Relaxed structures: Li3AgI4

The Li and Ag atoms of Li3AgI4 were arranged in different patterns on the sites that they share. All patterns used one cell of 16 atoms with 8 of these sites, and the atoms and the lattice relaxed.

Li3AgI4 (Fmm2), relaxed in HSE06:
{"group": "Fmm2", "cell": {"a": 9.131, "b": 9.132, "c": 12.9}, "sites": [["Ag", "4a", 0, 0, 0.5], ["I", "8c", 0, 0.2435, 0.1279], ["I", "8d", 0.2435, 0, 0.8721], ["Li", "4a", 0, 0, 0], ["Li", "8b", 0.25, 0.25, 0.25]]}

Li3AgI4 (Fmm2), relaxed in PBEsol:
{"group": "Fmm2", "cell": {"a": 8.991, "b": 8.993, "c": 12.707}, "sites": [["Ag", "4a", 0, 0, 0.5], ["I", "8c", 0, 0.2458, 0.127], ["I", "8d", 0.2457, 0, 0.873], ["Li", "4a", 0, 0, 0], ["Li", "8b", 0.25, 0.25, 0.25]]}

Li3AgI4 (Fmm2), relaxed in r2SCAN:
{"group": "Fmm2", "cell": {"a": 9.12, "b": 9.122, "c": 12.885}, "sites": [["Ag", "4a", 0, 0, 0.5], ["I", "8c", 0, 0.2442, 0.1275], ["I", "8d", 0.2442, 0, 0.8724], ["Li", "4a", 0, 0, 0], ["Li", "8b", 0.25, 0.25, 0.25]]}

Li3AgI4 (Pmm2), relaxed in HSE06:
{"group": "Pmm2", "cell": {"a": 4.579, "b": 9.128, "c": 6.439}, "sites": [["Ag", "1c", 0.5, 0, 0.4972], ["I", "1a", 0, 0, 0.7645], ["I", "1b", 0, 0.5, 0.747], ["I", "2h", 0.5, 0.2573, 0.2439], ["Li", "1d", 0.5, 0.5, 0.5029], ["Li", "2g", 0, 0.2536, 0.0003]]}

Li3AgI4 (Pmm2), relaxed in PBEsol:
{"group": "Pmm2", "cell": {"a": 4.522, "b": 8.984, "c": 6.33}, "sites": [["Ag", "1c", 0.5, 0, 0.4977], ["I", "1a", 0, 0, 0.7577], ["I", "1b", 0, 0.5, 0.7486], ["I", "2h", 0.5, 0.2551, 0.2453], ["Li", "1d", 0.5, 0.5, 0.5042], ["Li", "2g", 0, 0.2519, 0.0006]]}

Li3AgI4 (Pmm2), relaxed in r2SCAN:
{"group": "Pmm2", "cell": {"a": 4.573, "b": 9.121, "c": 6.432}, "sites": [["Ag", "1c", 0.5, 0, 0.4972], ["I", "1a", 0, 0, 0.7625], ["I", "1b", 0, 0.5, 0.7475], ["I", "2h", 0.5, 0.2564, 0.2446], ["Li", "1d", 0.5, 0.5, 0.5031], ["Li", "2g", 0, 0.2531, 0.0002]]}

Li3AgI4 (Pc), relaxed in PBEsol:
{"group": "Pc", "cell": {"a": 7.78, "b": 8.984, "c": 7.811, "beta": 109.63}, "sites": [["Ag", "2a", 0.9999, 0.3713, 0.0001], ["I", "2a", 0.1272, 0.1186, 0.8717], ["I", "2a", 0.1289, 0.372, 0.3801], ["I", "2a", 0.6183, 0.374, 0.8725], ["I", "2a", 0.624, 0.1249, 0.3741], ["Li", "2a", 0.5015, 0.1238, 0.0016], ["Li", "2a", 0.5034, 0.3746, 0.5001], ["Li", "2a", 0.9968, 0.1252, 0.4998]]}

Li3AgI4 (Pc), relaxed in r2SCAN:
{"group": "Pc", "cell": {"a": 7.893, "b": 9.118, "c": 7.909, "beta": 109.53}, "sites": [["Ag", "2a", 0.9992, 0.3714, 0.9994], ["I", "2a", 0.128, 0.1176, 0.8708], ["I", "2a", 0.1301, 0.37, 0.3819], ["I", "2a", 0.6161, 0.3743, 0.8725], ["I", "2a", 0.6252, 0.1251, 0.3742], ["Li", "2a", 0.5014, 0.1232, 0.0013], ["Li", "2a", 0.5031, 0.3739, 0.5002], ["Li", "2a", 0.9971, 0.1243, 0.4998]]}

Li3AgI4 (Amm2), relaxed in PBEsol:
{"group": "Amm2", "cell": {"a": 4.522, "b": 8.986, "c": 12.656}, "sites": [["Ag", "2b", 0.5, 0, 0.4995], ["I", "2a", 0, 0, 0.1239], ["I", "2a", 0, 0, 0.6293], ["I", "4e", 0.5, 0.2456, 0.8725], ["Li", "2b", 0.5, 0, 0.0014], ["Li", "4d", 0, 0.2468, 0.2504]]}

Li3AgI4 (Amm2), relaxed in r2SCAN:
{"group": "Amm2", "cell": {"a": 4.575, "b": 9.122, "c": 12.868}, "sites": [["Ag", "2b", 0.5, 0, 0.4988], ["I", "2a", 0, 0, 0.1245], ["I", "2a", 0, 0, 0.6306], ["I", "4e", 0.5, 0.2444, 0.8722], ["Li", "2b", 0.5, 0, 0.0014], ["Li", "4d", 0, 0.2472, 0.2502]]}
